Relaxed structures: Mg3Zn4O7

In Mg3Zn4O7, one Mg atom in 6 (site 2 of 2) was replaced by Ca, In or La. All runs used one cell of 28 atoms, in which the atoms and the lattice relaxed.

Mg3Zn4O7 (Imm2), relaxed in r2SCAN0:
{"group": "Imm2", "cell": {"a": 3.211, "b": 22.409, "c": 4.526}, "sites": [["Mg", "2b", 0, 0.5, 0.0017], ["Mg", "4d", 0, 0.214, 0.004], ["O", "2a", 0, 0, 0.7463], ["O", "4d", 0, 0.1433, 0.7506], ["O", "4d", 0, 0.2849, 0.7499], ["O", "4d", 0, 0.429, 0.7505], ["Zn", "4d", 0, 0.0714, 0.9984], ["Zn", "4d", 0, 0.3569, 0.9976]]}

Ca substituting for Mg (site 2 of 2) in Mg3Zn4O7 (Imm2), 1 in 6, relaxed in r2SCAN:
28
Lattice="-3.264 0 -4.5549 -3.2654 0 4.5559 -1.6327 11.4217 2.278" pbc="T T T"
Mg -4.899 6.509 -2.259
Mg -4.899 0 -2.218
O -3.25 3.288 -1.161
O -3.261 6.438 -1.167
O -3.373 0 -1.002
Zn -3.25 1.692 -0.005
Mg -6.531 4.912 0.019
Mg -3.264 4.87 0.017
Zn -3.265 8.038 -0.021
O -4.897 1.859 1.05
O -1.635 4.9 1.133
O -4.894 4.983 1.111
O -4.883 8.134 1.117
O -1.645 8.105 1.123
O -1.632 1.617 1.17
Ca -4.901 0 2.22
Zn -1.632 3.274 2.273
Zn -4.898 3.384 2.257
Mg -4.896 6.552 2.295
Zn -4.882 9.73 2.273
Zn -1.647 9.717 2.268
O -6.529 9.563 3.328
O -3.278 3.316 3.401
O -3.268 6.522 3.411
O -3.264 9.805 3.448
O -3.161 0 3.556
Zn -3.28 1.704 4.546
Zn -3.264 8.148 4.551

Ca substituting for Mg (site 2 of 2) in Mg3Zn4O7 (Imm2), 1 in 6, relaxed in PBEsol:
28
Lattice="-3.2658 0 -4.5568 -3.267 0 4.5576 -1.6335 11.4053 2.2788" pbc="T T T"
Mg -4.901 6.507 -2.257
Mg -4.901 0 -2.224
O -3.253 3.275 -1.166
O -3.264 6.434 -1.161
O -3.369 0 -1.007
Zn -3.253 1.685 -0.004
Mg -6.535 4.898 0.021
Mg -3.266 4.857 0.021
Zn -3.267 8.033 -0.02
O -4.899 1.847 1.052
O -1.636 4.891 1.139
O -4.897 4.972 1.118
O -4.887 8.131 1.113
O -1.645 8.104 1.118
O -1.632 1.619 1.162
Ca -4.902 0 2.229
Zn -1.633 3.268 2.272
Zn -4.9 3.373 2.259
Mg -4.899 6.549 2.3
Zn -4.887 9.72 2.275
Zn -1.646 9.708 2.27
O -6.533 9.558 3.33
O -3.278 3.302 3.397
O -3.269 6.514 3.418
O -3.266 9.786 3.441
O -3.167 0 3.553
Zn -3.279 1.697 4.549
Zn -3.266 8.137 4.551

Ca substituting for Mg (site 2 of 2) in Mg3Zn4O7 (Imm2), 1 in 6, relaxed in r2SCAN0:
28
Lattice="-3.246 0 -4.5354 -3.2475 0 4.5365 -1.6238 11.3715 2.2682" pbc="T T T"
Mg -4.871 6.477 -2.254
Mg -4.872 0 -2.209
O -3.232 3.275 -1.154
O -3.243 6.41 -1.165
O -3.357 0 -0.995
Zn -3.234 1.686 -0.003
Mg -6.495 4.895 0.014
Mg -3.246 4.851 0.013
Zn -3.247 8 -0.02
O -4.87 1.853 1.049
O -1.626 4.876 1.126
O -4.867 4.961 1.103
O -4.856 8.096 1.114
O -1.636 8.068 1.119
O -1.623 1.61 1.166
Ca -4.874 0 2.211
Zn -4.871 3.372 2.249
Zn -1.623 3.259 2.265
Mg -4.869 6.521 2.281
Zn -4.858 9.685 2.265
Zn -1.636 9.672 2.26
O -6.494 9.519 3.318
O -3.26 3.304 3.388
O -3.25 6.496 3.394
O -3.247 9.761 3.434
O -3.141 0 3.543
Zn -3.26 1.699 4.529
Zn -3.246 8.112 4.533

In substituting for Mg (site 2 of 2) in Mg3Zn4O7 (Imm2), 1 in 6, relaxed in r2SCAN:
28
Lattice="-3.262 0 -4.5811 -3.2619 0 4.5811 -1.6309 11.3998 2.2905" pbc="T T T"
Mg -4.893 6.497 -2.261
O -3.259 3.292 -1.153
O -3.261 6.454 -1.155
O -3.33 0 -1.091
Zn -3.232 1.693 -0.014
Mg -6.524 4.903 0.03
Mg -3.262 4.876 0.031
Zn -3.262 8.043 0.007
O -4.893 1.763 1.094
O -4.892 4.946 1.136
O -1.632 4.901 1.144
O -4.89 8.108 1.138
O -1.634 8.091 1.141
O -1.631 1.629 1.159
In -4.892 0 2.248
Mg -1.631 0 2.279
Zn -1.631 3.276 2.284
Zn -4.893 3.357 2.298
Mg -4.893 6.524 2.321
Zn -4.863 9.707 2.277
Zn -1.661 9.698 2.274
O -3.265 3.309 3.432
O -3.263 6.499 3.435
O -6.524 9.637 3.384
O -3.262 9.771 3.449
O -3.193 0 3.494
Zn -3.292 1.702 4.565
Zn -3.262 8.123 4.575

In substituting for Mg (site 2 of 2) in Mg3Zn4O7 (Imm2), 1 in 6, relaxed in PBEsol:
28
Lattice="-3.2639 0 -4.5824 -3.2638 0 4.5823 -1.6319 11.3895 2.2912" pbc="T T T"
Mg -4.896 6.498 -2.259
O -3.262 3.281 -1.159
O -3.329 0 -1.089
O -3.263 6.452 -1.149
Zn -3.232 1.69 -0.014
Mg -6.528 4.892 0.032
Mg -3.264 4.866 0.034
Zn -3.264 8.039 0.009
O -4.896 1.759 1.09
O -4.895 4.937 1.142
O -1.633 4.895 1.15
O -4.894 8.108 1.133
O -1.634 8.092 1.136
O -1.632 1.632 1.154
In -4.895 0 2.25
Mg -1.632 0 2.276
Zn -1.632 3.274 2.284
Zn -4.896 3.35 2.3
Mg -4.896 6.524 2.325
Zn -4.864 9.7 2.278
Zn -1.664 9.691 2.275
O -3.266 3.297 3.427
O -3.265 6.494 3.441
O -6.528 9.63 3.381
O -3.264 9.757 3.445
O -3.198 0 3.497
Zn -3.296 1.698 4.566
Zn -3.264 8.116 4.575

La substituting for Mg (site 2 of 2) in Mg3Zn4O7 (Imm2), 1 in 6, relaxed in r2SCAN:
28
Lattice="-3.302 0 -4.5614 -3.3061 0 4.5643 -1.6531 11.5864 2.2822" pbc="T T T"
Mg -4.959 6.58 -2.267
Mg -4.96 0 -2.195
O -3.282 3.359 -1.175
O -3.297 6.519 -1.192
O -3.442 0 -0.931
Zn -3.253 1.8 0.003
Mg -6.612 5.006 0.015
Mg -3.298 4.953 0.01
Zn -3.303 8.086 -0.017
O -4.957 1.949 1.022
O -1.655 4.972 1.121
O -4.95 5.068 1.09
O -4.935 8.227 1.107
O -1.669 8.19 1.114
O -1.65 1.633 1.203
La -4.965 0 2.199
Zn -1.653 3.345 2.274
Zn -4.957 3.5 2.265
Mg -4.951 6.633 2.292
Zn -4.907 9.786 2.285
Zn -1.705 9.768 2.275
O -6.61 9.638 3.305
O -3.322 3.396 3.396
O -3.308 6.614 3.403
O -3.303 9.954 3.485
O -3.179 0 3.63
Zn -3.358 1.818 4.557
Zn -3.306 8.242 4.556

La substituting for Mg (site 2 of 2) in Mg3Zn4O7 (Imm2), 1 in 6, relaxed in PBEsol:
28
Lattice="-3.3032 0 -4.563 -3.3071 0 4.5657 -1.6536 11.5568 2.2829" pbc="T T T"
Mg -4.961 6.572 -2.264
Mg -4.963 0 -2.207
O -3.285 3.339 -1.18
O -3.299 6.508 -1.184
O -3.439 0 -0.941
Zn -3.258 1.787 0.004
Mg -3.3 4.934 0.015
Mg -6.614 4.985 0.019
Zn -3.304 8.074 -0.014
O -4.958 1.931 1.026
O -4.953 5.049 1.099
O -1.655 4.958 1.127
O -4.939 8.218 1.103
O -1.668 8.183 1.11
O -1.651 1.634 1.19
La -4.967 0 2.211
Zn -1.653 3.334 2.273
Zn -4.958 3.483 2.269
Mg -4.953 6.623 2.297
Zn -4.912 9.77 2.287
Zn -1.701 9.753 2.277
O -6.612 9.626 3.309
O -3.321 3.373 3.393
O -3.308 6.599 3.41
O -3.304 9.923 3.473
O -3.185 0 3.622
Zn -3.355 1.804 4.56
Zn -3.306 8.223 4.556
